Relaxed structures: Nb5Te4

One point defect at a time was put into Nb5Te4: Te interstitial; H interstitial. The perfect cell has 27 atoms. Its lattice was held, and the atoms relaxed.

A neutral Te interstitial in Nb5Te4 (I4/m), 27-atom cell, relaxed in PBEsol (VASP):
28
Lattice="-5.1366 5.1366 -5.4423 5.1366 5.1366 5.4423 5.1366 -5.1366 -5.4423" pbc="T T T"
Te 2.862 0.734 -7.271
Te -0.597 2.985 -7.309
Te 4.241 -2.592 -5.462
Nb 1.853 -1.216 -5.463
Nb 1.197 1.984 -5.466
Te 2.176 4.581 -5.462
Te 5.123 -0.017 -5.45
Nb 6.318 -3.269 -3.709
Te 2.853 0.737 -3.651
Nb 3.929 3.235 -3.709
Te -0.594 2.983 -3.618
Nb -3.155 3.933 -3.437
Nb 3.129 6.306 -3.437
Nb 1.979 -1.203 -2.045
Nb 8.267 1.169 -2.045
Te 5.707 2.117 -1.867
Nb 1.179 1.869 -1.768
Te 2.249 4.369 -1.829
Nb 5.123 5.12 -1.798
Nb -1.205 8.371 -1.768
Te 2.934 0.522 -0.02
Nb 3.913 3.118 -0.024
Nb 3.257 6.318 -0.021
Te 0.869 7.694 -0.02
Nb -0.013 10.256 -0.016
Te 5.705 2.12 1.825
Te 2.257 4.366 1.791
Nb 5.123 5.12 1.755

A neutral H interstitial in Nb5Te4 (I4/m), 27-atom cell, relaxed in PBEsol (VASP):
{"group": "I4/m", "cell": {"a": 10.273, "c": 10.885}, "sites": [["H", "2b", 0, 0, 0.5], ["Nb", "2a", 0, 0, 0], ["Nb", "4e", 0, 0, 0.318], ["Nb", "8h", 0.1196, 0.8144, 0.5], ["Nb", "16i", 0.1219, 0.8088, 0.1636], ["Te", "8h", 0.0608, 0.2902, 0], ["Te", "16i", 0.0579, 0.2853, 0.3319]]}
